Relaxed structures: PtNi8

Films of PtNi8 were cut with (100), (110) or (101) faces. Each has the bulk's composition, and bare surfaces. Indices refer to the conventional cell of the ordered crystal (I4/mmm). On the cubic axes of the simpler crystal in which Ni and Pt aren't told apart, (100) is of the type {110}, (110) is of the type {100} and (101) is of the type {311}. The in-plane lattice was held at the bulk's, and all atoms relaxed.

The (100) surface of PtNi8 (I4/mmm), 11.2 Å film, spin-polarized, relaxed in r2SCAN:
27
Lattice="7.5217 0 0 0 3.546 0 0 0 23.0467" pbc="T T F"
Ni 2.388 0 6.619
Ni 5.133 0 6.619
Ni 0 0 6.666
Pt 3.761 1.773 7.673
Ni 1.212 1.773 7.774
Ni 6.31 1.773 7.774
Ni 0 0 8.995
Ni 2.479 0 9.034
Ni 5.042 0 9.034
Ni 1.3 1.773 10.25
Ni 3.761 1.773 10.297
Ni 6.222 1.773 10.25
Pt 0 0 11.523
Ni 2.549 0 11.523
Ni 4.973 0 11.523
Ni 3.761 1.773 12.75
Ni 1.3 1.773 12.797
Ni 6.222 1.773 12.797
Ni 2.479 0 14.013
Ni 5.042 0 14.013
Ni 0 0 14.052
Ni 1.212 1.773 15.273
Ni 6.31 1.773 15.273
Pt 3.761 1.773 15.374
Ni 0 0 16.38
Ni 2.388 0 16.428
Ni 5.133 0 16.428

The (110) surface of PtNi8 (I4/mmm), 10.6 Å film, spin-polarized, relaxed in r2SCAN:
18
Lattice="3.546 0 0 -1.773 5.3187 0 0 0 21.9165" pbc="T T F"
Ni 0 0 6.503
Ni 1.773 1.834 6.583
Ni 0 3.484 6.583
Pt 1.773 0 8.253
Ni 0 1.822 8.318
Ni 1.773 3.497 8.318
Ni 0 0 10.118
Ni 1.773 1.787 10.1
Ni 0 3.531 10.1
Ni 1.773 0 11.798
Ni 0 1.787 11.816
Ni 1.773 3.531 11.816
Ni 1.773 1.822 13.599
Ni 0 3.497 13.599
Pt 0 0 13.664
Ni 0 1.834 15.334
Ni 1.773 3.484 15.334
Ni 1.773 0 15.414

The (110) surface of PtNi8 (I4/mmm), 10.6 Å film, spin-polarized, relaxed in PBEsol:
18
Lattice="3.5273 0 0 -1.7636 5.2918 0 0 0 21.9165" pbc="T T F"
Ni 0 0 6.539
Ni 1.764 1.817 6.595
Ni 0 3.474 6.595
Pt 1.764 0 8.285
Ni 0 1.805 8.313
Ni 1.764 3.487 8.313
Ni 0 0 10.119
Ni 1.764 1.783 10.099
Ni 0 3.509 10.099
Ni 1.764 0 11.798
Ni 0 1.783 11.817
Ni 1.764 3.509 11.817
Pt 0 0 13.632
Ni 1.764 1.805 13.604
Ni 0 3.487 13.604
Ni 0 1.817 15.322
Ni 1.764 3.474 15.322
Ni 1.764 0 15.377

The (101) surface of PtNi8 (I4/mmm), 12.8 Å film, spin-polarized, relaxed in r2SCAN:
36
Lattice="5.6064 -0.0001 0 -0.5606 5.5783 0 0 0 24.7278" pbc="T T F"
Ni 0.57 1.247 6.651
Ni 2.322 2.971 6.666
Ni 3.862 4.886 6.651
Pt 0.581 4.546 7.382
Ni 2.834 0.861 7.562
Ni 4.472 2.672 7.562
Ni 1.105 2.343 8.65
Ni 2.825 4.244 8.65
Ni 5.022 0.528 8.657
Ni 1.672 0.196 9.673
Ni 3.388 2.007 9.686
Ni 5.018 3.895 9.673
Ni -0.023 1.66 10.761
Pt 1.677 3.554 10.785
Ni 3.392 5.435 10.761
Ni 2.236 1.294 11.794
Ni 3.982 3.224 11.794
Ni -0.026 5.095 11.838
Ni 4.51 0.991 12.89
Ni 0.502 2.863 12.934
Ni 2.247 4.792 12.934
Pt 2.807 2.532 13.943
Ni 1.092 0.651 13.967
Ni 4.507 4.427 13.967
Ni 1.096 4.08 15.042
Ni 3.372 0.312 15.055
Ni 5.072 2.192 15.055
Ni 1.659 1.842 16.078
Ni 3.379 3.744 16.078
Ni -0.539 5.559 16.071
Ni 0.012 3.415 17.166
Ni 1.649 5.225 17.166
Pt 3.903 1.541 17.346
Ni 0.621 1.2 18.077
Ni 2.162 3.115 18.062
Ni 3.914 4.84 18.077

The (101) surface of PtNi8 (I4/mmm), 12.8 Å film, spin-polarized, relaxed in PBEsol:
36
Lattice="5.5779 0 0 -0.5576 5.55 0 0 0 24.7278" pbc="T T F"
Ni 0.575 1.236 6.679
Ni 2.314 2.952 6.69
Ni 3.848 4.854 6.679
Pt 0.587 4.515 7.411
Ni 2.826 0.847 7.595
Ni 4.46 2.654 7.595
Ni 5.001 0.522 8.673
Ni 1.104 2.332 8.673
Ni 2.81 4.219 8.673
Ni 1.66 0.192 9.687
Ni 3.368 1.999 9.7
Ni 4.996 3.88 9.687
Ni -0.022 1.654 10.774
Pt 1.669 3.535 10.8
Ni 3.372 5.406 10.774
Ni 2.226 1.288 11.795
Ni 3.962 3.206 11.795
Ni -0.024 5.067 11.84
Ni 4.485 0.989 12.888
Ni 0.5 2.849 12.933
Ni 2.235 4.768 12.933
Pt 2.792 2.52 13.928
Ni 1.089 0.65 13.954
Ni 4.483 4.401 13.954
Ni 3.359 0.314 15.041
Ni 5.043 2.176 15.041
Ni 1.093 4.057 15.027
Ni 1.651 1.837 16.055
Ni 3.358 3.723 16.055
Ni -0.54 5.534 16.055
Ni 0.001 3.402 17.133
Ni 1.635 5.209 17.133
Pt 3.875 1.541 17.317
Ni 0.613 1.201 18.049
Ni 2.147 3.104 18.038
Ni 3.886 4.82 18.049
